Relaxed structures: CdSb

The crystal structure of CdSb was changed from Pbca to zinc blende, Pmmm, NiAs type or wurtzite. The composition was held, and the atoms and the lattice relaxed within each structure's symmetry.

CdSb (F-43m), unstable to distortion according to a learned potential, relaxed in PBE (VASP):
{"group": "F-43m", "cell": {"a": 6.541}, "sites": [["Cd", "4a", 0, 0, 0], ["Sb", "4d", 0.25, 0.25, 0.75]]}

CdSb (Pmmm), unstable to distortion according to a learned potential, relaxed in PBE (VASP):
{"group": "Pmmm", "cell": {"a": 3.097, "b": 3.16, "c": 5.591}, "sites": [["Cd", "1a", 0, 0, 0], ["Sb", "1g", 0, 0.5, 0.5]]}

CdSb (P63/mmc), unstable to distortion according to a learned potential, relaxed in PBE (VASP):
{"group": "P6_3/mmc", "cell": {"a": 4.598, "c": 6.106}, "sites": [["Cd", "2a", 0, 0, 0], ["Sb", "2c", "1/3", "2/3", 0.25]]}

CdSb (P63mc), unstable to distortion according to a learned potential, relaxed in PBE (VASP):
{"group": "P6_3mc", "cell": {"a": 4.214, "c": 8.616}, "sites": [["Cd", "2b", "1/3", "2/3", 0.026], ["Sb", "2b", "1/3", "2/3", 0.35]]}
